Relaxed structures: In3NP2

In In3NP2, one N atom in 6 (site 2 of 2) was replaced by C or As. All runs used one cell of 36 atoms, in which the atoms and the lattice relaxed.

In3NP2 (Cm), relaxed in r2SCAN:
{"group": "Cm", "cell": {"a": 17.021, "b": 3.956, "c": 8.005, "beta": 103.43}, "sites": [["In", "2a", 0.0101, 0, 0.5296], ["In", "2a", 0.1423, 0.5, 0.8341], ["In", "2a", 0.1745, 0.5, 0.3289], ["In", "2a", 0.3367, 0, 0.6989], ["In", "2a", 0.3505, 0, 0.1418], ["In", "2a", 0.4914, 0.5, 0.973], ["N", "2a", 0.0747, 0, 0.8001], ["N", "2a", 0.4236, 0, 0.9483], ["P", "2a", 0.0805, 0, 0.2805], ["P", "2a", 0.2425, 0.5, 0.642], ["P", "2a", 0.2557, 0.5, 0.1057], ["P", "2a", 0.4174, 0, 0.4671]]}

In3NP2 (Cm), relaxed in r2SCAN+D3(BJ)-ATM:
{"group": "Cm", "cell": {"a": 16.954, "b": 3.943, "c": 7.982, "beta": 103.45}, "sites": [["In", "2a", 0.0103, 0, 0.5295], ["In", "2a", 0.1421, 0.5, 0.8343], ["In", "2a", 0.1747, 0.5, 0.3288], ["In", "2a", 0.3366, 0, 0.6989], ["In", "2a", 0.3507, 0, 0.1421], ["In", "2a", 0.4913, 0.5, 0.9729], ["N", "2a", 0.0747, 0, 0.8003], ["N", "2a", 0.4237, 0, 0.9482], ["P", "2a", 0.0804, 0, 0.2802], ["P", "2a", 0.2422, 0.5, 0.6421], ["P", "2a", 0.2559, 0.5, 0.1055], ["P", "2a", 0.4173, 0, 0.4671]]}

In3NP2 (Cm), relaxed in HSE06:
{"group": "Cm", "cell": {"a": 16.935, "b": 3.96, "c": 7.985, "beta": 103.49}, "sites": [["In", "2a", 0.0082, 0, 0.0266], ["In", "2a", 0.1497, 0.5, 0.8582], ["In", "2a", 0.1636, 0.5, 0.3012], ["In", "2a", 0.3261, 0, 0.6717], ["In", "2a", 0.3572, 0, 0.1661], ["In", "2a", 0.4904, 0.5, 0.4705], ["N", "2a", 0.0765, 0.5, 0.0517], ["N", "2a", 0.4251, 0.5, 0.1999], ["P", "2a", 0.0823, 0.5, 0.5325], ["P", "2a", 0.2439, 0, 0.8939], ["P", "2a", 0.2573, 0, 0.3584], ["P", "2a", 0.4195, 0.5, 0.7194]]}

In3NP2 (Cm), relaxed in HISS:
{"group": "Cm", "cell": {"a": 16.836, "b": 3.929, "c": 7.93, "beta": 103.47}, "sites": [["In", "2a", 0.0082, 0, 0.0263], ["In", "2a", 0.1498, 0.5, 0.8583], ["In", "2a", 0.1635, 0.5, 0.3014], ["In", "2a", 0.3259, 0, 0.6714], ["In", "2a", 0.3573, 0, 0.1661], ["In", "2a", 0.4902, 0.5, 0.4706], ["N", "2a", 0.0766, 0.5, 0.0518], ["N", "2a", 0.4253, 0.5, 0.1999], ["P", "2a", 0.0822, 0.5, 0.5327], ["P", "2a", 0.2441, 0, 0.8941], ["P", "2a", 0.2573, 0, 0.3581], ["P", "2a", 0.4193, 0.5, 0.7193]]}

C substituting for N (site 2 of 2) in In3NP2 (Cm), 1 in 6, relaxed in r2SCAN:
36
Lattice="-1.8211 3.9201 7.8112 -8.5977 5.8787 0.0134 -8.5906 -5.8684 0.0083" pbc="T T T"
In -8.493 -1.976 0.231
In -17.086 0.03 0.249
In -8.497 1.966 0.226
C -7.381 -3.91 0.416
N -7.375 0.02 0.393
N -7.375 3.908 0.428
In -11.359 0.007 1.314
In -2.744 1.959 1.3
In -11.359 3.919 1.309
N -10.261 -1.936 1.584
N -1.667 -0.015 1.579
N -10.243 1.965 1.576
In -6.355 -0.007 2.328
In -14.953 1.965 2.363
In -6.346 3.931 2.36
P -13.406 0.016 2.836
P -4.828 1.955 2.783
P -13.415 3.927 2.817
In -9.63 -1.953 3.678
In -9.633 1.957 3.679
In -9.63 5.888 3.682
P -8.118 0.005 4.162
P -16.721 1.974 4.226
P -8.137 3.922 4.181
In -4.236 1.96 5.211
In -12.825 3.929 5.236
In -12.802 0.003 5.256
P -11.277 -1.972 5.63
P -11.281 1.985 5.623
P -11.278 5.889 5.635
In -7.607 0.006 6.715
In -16.183 1.982 6.744
In -7.582 3.917 6.712
P -5.992 1.959 6.974
P -14.586 3.939 6.994
P -6.004 5.884 6.994

C substituting for N (site 2 of 2) in In3NP2 (Cm), 1 in 6, relaxed in PBEsol (doubtful: it relaxed to a cell whose proportions differ from the given one's by over 8%):
36
Lattice="-1.8115 3.8976 7.7769 -8.5674 5.8437 0.0104 -8.5632 -5.8375 0.0055" pbc="T T T"
In -8.463 -1.966 0.225
In -17.027 0.026 0.24
In -8.468 1.953 0.219
C -7.36 -3.891 0.41
N -7.355 0.015 0.388
N -7.354 3.886 0.423
In -11.315 0.006 1.305
In -2.726 1.948 1.293
In -11.313 3.895 1.3
N -10.223 -1.927 1.572
N -1.658 -0.015 1.57
N -10.205 1.951 1.565
In -6.334 -0.009 2.313
In -14.906 1.951 2.345
In -6.324 3.908 2.347
P -13.359 0.014 2.816
P -4.808 1.942 2.763
P -13.367 3.899 2.795
In -9.598 -1.944 3.66
In -9.6 1.943 3.661
In -9.596 5.853 3.664
P -8.082 0.002 4.148
P -16.656 1.958 4.206
P -8.103 3.897 4.166
In -12.763 0 5.229
In -4.227 1.949 5.183
In -12.786 3.906 5.207
P -11.237 -1.965 5.602
P -11.242 1.972 5.596
P -11.239 5.853 5.605
In -7.584 0.005 6.685
In -16.127 1.967 6.713
In -7.554 3.893 6.683
P -5.971 1.943 6.948
P -14.536 3.914 6.965
P -5.981 5.849 6.968

C substituting for N (site 2 of 2) in In3NP2 (Cm), 1 in 6, relaxed in r2SCAN+D3(BJ)-ATM:
36
Lattice="-1.816 3.906 7.7879 -8.5675 5.8575 0.0148 -8.5603 -5.8469 0.0096" pbc="T T T"
In -8.462 -1.967 0.232
In -8.466 1.959 0.227
In -17.025 0.028 0.252
C -7.358 -3.896 0.417
N -7.351 0.019 0.393
N -7.351 3.895 0.429
In -11.317 0.008 1.31
In -2.731 1.952 1.294
In -11.317 3.904 1.305
N -10.225 -1.928 1.58
N -1.662 -0.015 1.574
N -10.207 1.958 1.572
In -6.33 -0.007 2.321
In -14.899 1.957 2.358
In -6.321 3.918 2.355
P -13.355 0.016 2.83
P -4.807 1.948 2.774
P -13.365 3.913 2.81
In -9.599 -1.946 3.669
In -9.602 1.949 3.671
In -9.599 5.867 3.673
P -8.087 0.005 4.15
P -16.66 1.967 4.216
P -8.107 3.908 4.17
In -12.759 0.003 5.244
In -4.225 1.952 5.195
In -12.783 3.915 5.223
P -11.237 -1.966 5.617
P -11.241 1.979 5.61
P -11.239 5.868 5.622
In -7.586 0.006 6.694
In -16.13 1.976 6.725
In -7.56 3.903 6.691
P -5.975 1.952 6.955
P -14.538 3.926 6.977
P -5.986 5.863 6.975

C substituting for N (site 2 of 2) in In3NP2 (Cm), 1 in 6, relaxed in HSE06:
36
Lattice="-1.8142 3.894 7.7881 -8.6116 5.8415 0.0015 -8.6128 -5.8433 0.0025" pbc="T T T"
In -8.515 -1.977 0.224
In -17.125 0.024 0.234
In -8.515 1.949 0.216
C -7.4 -3.897 0.411
N -7.387 0.014 0.385
N -7.385 3.88 0.417
In -11.38 -0.002 1.298
In -2.747 1.948 1.294
In -11.378 3.894 1.294
N -10.281 -1.933 1.572
N -1.668 -0.016 1.576
N -10.259 1.947 1.561
In -6.373 -0.012 2.315
In -14.984 1.945 2.336
In -6.362 3.905 2.343
P -13.43 0.003 2.81
P -4.834 1.939 2.765
P -13.435 3.896 2.791
In -9.647 -1.949 3.658
In -9.649 1.938 3.656
In -9.642 5.851 3.658
P -8.127 -0.003 4.15
P -16.746 1.949 4.2
P -8.145 3.893 4.166
In -12.826 -0.009 5.225
In -4.244 1.947 5.188
In -12.848 3.899 5.204
P -11.293 -1.975 5.602
P -11.296 1.964 5.594
P -11.291 5.847 5.603
In -7.618 -0.003 6.702
In -16.211 1.955 6.714
In -7.589 3.885 6.692
P -5.99 1.937 6.952
P -14.602 3.9 6.962
P -6 5.842 6.969

As substituting for N (site 2 of 2) in In3NP2 (Cm), 1 in 6, relaxed in r2SCAN:
36
Lattice="-1.839 4.0023 7.8451 -8.64 6.0036 0.0223 -8.6393 -6.0026 0.0221" pbc="T T T"
In -8.706 -1.709 0.19
In -8.566 2.009 0.235
In -8.703 5.703 0.224
As -7.444 -4.005 0.418
N -7.407 0.093 0.365
N -7.404 3.912 0.465
In -2.756 2.003 1.303
In -11.477 0.049 1.378
In -11.478 3.953 1.358
N -10.375 -1.925 1.614
N -1.744 -0.077 1.606
N -10.321 2.004 1.603
In -6.367 0.013 2.296
In -6.373 3.993 2.407
In -14.903 1.991 2.734
P -4.86 1.991 2.777
P -13.476 -0.051 2.943
P -13.504 4.059 2.881
In -9.657 -1.994 3.689
In -9.66 2.01 3.703
In -9.689 5.99 3.71
P -8.172 0.006 4.08
P -8.203 4.007 4.195
P -16.887 1.994 4.317
In -4.226 2.011 5.203
In -12.835 4.032 5.289
In -12.818 -0.034 5.366
P -11.336 -2.051 5.635
P -11.368 2.028 5.609
P -11.352 6.031 5.675
In -7.364 -0.001 6.512
In -7.61 4.016 6.72
In -16.271 1.994 6.82
P -5.995 2.054 6.98
P -14.639 3.953 7.03
P -6.045 6.006 7.029

As substituting for N (site 2 of 2) in In3NP2 (Cm), 1 in 6, relaxed in PBEsol (doubtful: it relaxed to a cell whose proportions differ from the given one's by over 8%):
36
Lattice="-1.8304 3.9846 7.8096 -8.6031 5.9771 0.0213 -8.6022 -5.9758 0.0211" pbc="T T T"
In -8.67 -1.696 0.184
In -8.531 2.001 0.23
In -8.666 5.672 0.22
As -7.42 -3.987 0.416
N -7.378 0.096 0.36
N -7.374 3.892 0.465
In -2.73 1.994 1.297
In -11.425 0.05 1.372
In -11.427 3.933 1.353
N -10.331 -1.916 1.603
N -1.738 -0.077 1.597
N -10.278 1.995 1.593
In -6.339 0.015 2.28
In -6.342 3.973 2.397
In -14.837 1.98 2.722
P -4.832 1.981 2.756
P -13.415 -0.054 2.931
P -13.447 4.043 2.865
In -9.612 -1.984 3.669
In -9.617 2.001 3.685
In -9.648 5.962 3.692
P -8.131 0.008 4.062
P -8.164 3.99 4.178
P -16.814 1.984 4.298
In -4.215 2.004 5.176
In -12.766 -0.036 5.347
In -12.785 4.016 5.265
P -11.283 -2.043 5.606
P -11.32 2.018 5.58
P -11.306 6.007 5.646
In -7.332 0 6.484
In -7.578 4 6.689
In -16.204 1.984 6.788
P -5.971 2.048 6.952
P -14.58 3.933 7.002
P -6.022 5.981 7.005

As substituting for N (site 2 of 2) in In3NP2 (Cm), 1 in 6, relaxed in r2SCAN+D3(BJ)-ATM:
36
Lattice="-1.8335 3.9887 7.821 -8.6071 5.9832 0.0238 -8.6064 -5.9821 0.0237" pbc="T T T"
In -8.673 -1.702 0.19
In -8.532 2.003 0.235
In -8.67 5.682 0.225
As -7.419 -3.991 0.42
N -7.38 0.094 0.365
N -7.376 3.898 0.467
In -2.739 1.996 1.298
In -11.431 0.05 1.375
In -11.433 3.938 1.355
N -10.338 -1.92 1.609
N -1.74 -0.076 1.6
N -10.283 1.998 1.598
In -6.34 0.013 2.288
In -6.345 3.979 2.402
In -14.845 1.984 2.73
P -4.836 1.984 2.767
P -13.421 -0.052 2.937
P -13.451 4.045 2.875
In -9.623 -1.988 3.679
In -9.625 2.003 3.694
In -9.656 5.969 3.701
P -8.14 0.006 4.067
P -8.171 3.994 4.183
P -16.823 1.987 4.308
In -4.215 2.004 5.188
In -12.79 4.019 5.277
In -12.772 -0.034 5.355
P -11.292 -2.045 5.62
P -11.325 2.02 5.594
P -11.31 6.011 5.661
In -7.341 -0.001 6.492
In -7.584 4.003 6.698
In -16.212 1.987 6.801
P -5.976 2.047 6.96
P -14.587 3.939 7.013
P -6.025 5.986 7.011

As substituting for N (site 2 of 2) in In3NP2 (Cm), 1 in 6, relaxed in HSE06:
36
Lattice="-1.8348 4.0058 7.8258 -8.5974 6.0083 0.0279 -8.5972 -6.008 0.0274" pbc="T T T"
In -8.66 -1.713 0.194
In -8.525 2.011 0.237
In -8.658 5.711 0.229
As -7.406 -4.009 0.425
N -7.371 0.093 0.37
N -7.37 3.915 0.469
In -2.754 2.006 1.298
In -11.432 0.049 1.382
In -11.433 3.954 1.363
N -10.326 -1.924 1.614
N -1.738 -0.08 1.602
N -10.275 2.006 1.606
In -6.333 0.013 2.294
In -6.339 3.995 2.406
In -14.827 1.992 2.742
P -4.839 1.992 2.775
P -13.415 -0.053 2.948
P -13.444 4.061 2.886
In -9.604 -1.994 3.685
In -9.609 2.011 3.701
In -9.638 5.992 3.708
P -8.138 0.008 4.07
P -8.168 4.009 4.187
P -16.814 1.994 4.313
In -4.197 2.015 5.196
In -12.766 4.034 5.287
In -12.747 -0.034 5.365
P -11.283 -2.052 5.628
P -11.316 2.028 5.602
P -11.303 6.034 5.668
In -7.327 -0.001 6.498
In -7.574 4.019 6.708
In -16.196 1.996 6.81
P -5.973 2.055 6.96
P -14.577 3.955 7.018
P -6.025 6.013 7.009

As substituting for N (site 2 of 2) in In3NP2 (Cm), 1 in 6, relaxed in HISS:
36
Lattice="-1.8229 3.9741 7.7746 -8.5511 5.9612 0.0253 -8.5508 -5.9607 0.0252" pbc="T T T"
In -8.614 -1.702 0.189
In -8.478 1.995 0.232
In -8.611 5.668 0.223
As -7.361 -3.977 0.419
N -7.332 0.092 0.366
N -7.331 3.885 0.464
In -2.738 1.989 1.291
In -11.366 3.924 1.35
In -11.366 0.048 1.37
N -10.267 -1.911 1.603
N -1.724 -0.078 1.592
N -10.216 1.99 1.593
In -6.301 0.013 2.278
In -6.308 3.965 2.389
In -14.748 1.977 2.721
P -4.814 1.977 2.754
P -13.342 -0.052 2.922
P -13.369 4.03 2.861
In -9.555 -1.979 3.661
In -9.558 1.995 3.674
In -9.587 5.946 3.682
P -8.093 0.007 4.043
P -8.124 3.978 4.16
P -16.721 1.979 4.284
In -4.177 1.998 5.159
In -12.7 4.003 5.247
In -12.683 -0.034 5.324
P -11.224 -2.035 5.588
P -11.256 2.012 5.562
P -11.241 5.986 5.627
In -7.286 -0.001 6.453
In -7.532 3.987 6.664
In -16.106 1.98 6.765
P -5.937 2.038 6.915
P -14.493 3.924 6.97
P -5.989 5.964 6.965
